Computed properties of Nb3Hf3GeSi2 (P-62m)

This crystal was built from Zr3Ti3GeSi2 (P-62m) by replacing Ti by Hf, then replacing Zr by Nb.

How was it computed?
VASP relaxed the cell in r2SCAN, with PBE PAW potentials (Si, Ge_d, Nb_sv, Hf_pv), a 500 eV cutoff, Gaussian smearing of 0.1 eV. A copy was also relaxed with the machine-learned potential PET-OMat-S and GAM (VASP).

Computing times, on virtual CPUs of a shared Intel Xeon server
Method | k-points | One run
r2SCAN (VASP) | 6×6×9 | not given
r2SCAN (GPAW) | 6×6×9 | 8.7 min on 8 CPUs
GAM (VASP) | 6×6×9 | not given
LAK (VASP) | 6×6×9 | not given
PET-OMat-S | n/a | under 1 s on 1 CPU
PBEsol+DMFT (w2dynamics) | 12×6×6 | not given
One run is the wall time to compute the 9-atom cell from scratch, at fixed geometry with those k-points, plus any analysis of its bands, orbitals and charges, which differs between methods. DMFT's k-points and times are for primitive cells, which can have fewer atoms, and one run covers its bands and all the iterations of its loop.

GAM is a nonseparable gradient functional of the Minnesota family, made for molecules, including those with transition metals. The density of states is a broadened average over interpolated bands, and can be 20% or more from the value at the Fermi level itself.

What does the calculation predict?
Property | r2SCAN | PET-OMat-S | GAM
Formation energy (eV/atom) | −0.551 | −0.514 | −0.623
Volume per atom (Å³) | 17.83 | 18.03 | 17.34
Bulk modulus (GPa) | n/a | 156 | n/a
Density of states at E_F (states/eV per atom) | 0.46 | n/a | 0.57

It has no band gap in r2SCAN, and the states at the Fermi level are mainly Nb d and Hf d. Dynamical mean-field theory (PBEsol+DMFT in w2dynamics; U = 3 eV and J = 0.48 eV on Nb d) describes the paramagnet at 600 K. Such results depend on U and J. The paramagnet is a Fermi liquid. It has a mass enhancement of 1.1 and no large unscreened d moment.

What is known of its stability?
At 0 K, PET-OMat-S finds no imaginary vibration in a supercell of 18 atoms.

Where are the atoms?
Hexagonal, P-62m (No. 189), with a = 7.147 Å, c = 3.628 Å
Si 2d (1/3, 2/3, 1/2)
Hf 3g (0, 0.7372, 1/2)
Ge 1a (0, 0, 0)
Nb 3f (0, 0.4173, 0)